Relaxed structures: NbMoSe2Te2

Biaxial strain was applied to a sheet of NbMoSe2Te2 in its plane. Positive strain is tensile. Only the atoms relaxed in the strained cells.

A sheet of NbMoSe2Te2, relaxed in PBEsol (GPAW):
6
Lattice="3.3203 0 0 0 6.2215 0 0 0 16.9863" pbc="T T F"
Se 0 4.635 6.52
Te 1.66 1.487 6.731
Nb 1.66 3.906 8.324
Mo 0 0.042 8.45
Se 0 2.38 9.633
Te 1.66 5.636 10.479

A sheet of NbMoSe2Te2, relaxed in PBE (SIESTA):
6
Lattice="3.4342 0 0 0 6.3419 0 0 0 16.9863" pbc="T T F"
Se 0 4.699 6.496
Te 1.717 1.511 6.706
Nb 1.717 3.985 8.319
Mo 0 0.042 8.456
Se 0 2.452 9.646
Te 1.717 5.747 10.513

A sheet of NbMoSe2Te2, -3% biaxial strain in its plane, relaxed in PBEsol (GPAW):
6
Lattice="3.2216 0 0 0 6.0342 0 0 0 16.9863" pbc="T T F"
Se 0 4.495 6.48
Te 1.611 1.438 6.628
Nb 1.611 3.749 8.322
Mo 0 0.08 8.417
Se 0 2.325 9.806
Te 1.611 5.454 10.484

A sheet of NbMoSe2Te2, -3% biaxial strain in its plane, relaxed in PBE (SIESTA):
6
Lattice="3.3311 0 0 0 6.1519 0 0 0 16.9863" pbc="T T F"
Se 0 4.564 6.449
Te 1.666 1.464 6.623
Nb 1.666 3.845 8.316
Mo 0 0.064 8.436
Se 0 2.383 9.774
Te 1.666 5.562 10.538

A sheet of NbMoSe2Te2, -1.5% biaxial strain in its plane, relaxed in PBEsol (GPAW):
6
Lattice="3.2714 0 0 0 6.1275 0 0 0 16.9863" pbc="T T F"
Se 0 4.571 6.496
Te 1.636 1.46 6.676
Nb 1.636 3.827 8.318
Mo 0 0.058 8.434
Se 0 2.356 9.73
Te 1.636 5.54 10.482

A sheet of NbMoSe2Te2, -1.5% biaxial strain in its plane, relaxed in PBE (SIESTA):
6
Lattice="3.3826 0 0 0 6.247 0 0 0 16.9863" pbc="T T F"
Se 0 4.634 6.472
Te 1.691 1.489 6.665
Nb 1.691 3.917 8.318
Mo 0 0.051 8.448
Se 0 2.416 9.705
Te 1.691 5.653 10.528

A sheet of NbMoSe2Te2, +1.5% biaxial strain in its plane, relaxed in PBEsol (GPAW):
6
Lattice="3.371 0 0 0 6.3142 0 0 0 16.9863" pbc="T T F"
Se 0 4.693 6.543
Te 1.686 1.51 6.771
Nb 1.686 3.974 8.329
Mo 0 0.037 8.454
Se 0 2.413 9.575
Te 1.686 5.73 10.464

A sheet of NbMoSe2Te2, +1.5% biaxial strain in its plane, relaxed in PBE (SIESTA):
6
Lattice="3.4857 0 0 0 6.4373 0 0 0 16.9863" pbc="T T F"
Se 0 4.761 6.518
Te 1.743 1.529 6.743
Nb 1.743 4.051 8.321
Mo 0 0.037 8.46
Se 0 2.493 9.6
Te 1.743 5.842 10.494

A sheet of NbMoSe2Te2, +3% biaxial strain in its plane, relaxed in PBEsol (GPAW):
6
Lattice="3.4208 0 0 0 6.4075 0 0 0 16.9863" pbc="T T F"
Se 0 4.75 6.564
Te 1.71 1.529 6.809
Nb 1.71 4.039 8.331
Mo 0 0.032 8.457
Se 0 2.452 9.529
Te 1.71 5.825 10.446

A sheet of NbMoSe2Te2, +3% biaxial strain in its plane, relaxed in PBE (SIESTA):
6
Lattice="3.5372 0 0 0 6.5324 0 0 0 16.9863" pbc="T T F"
Se 0 4.823 6.54
Te 1.769 1.543 6.775
Nb 1.769 4.112 8.323
Mo 0 0.033 8.459
Se 0 2.539 9.569
Te 1.769 5.94 10.471
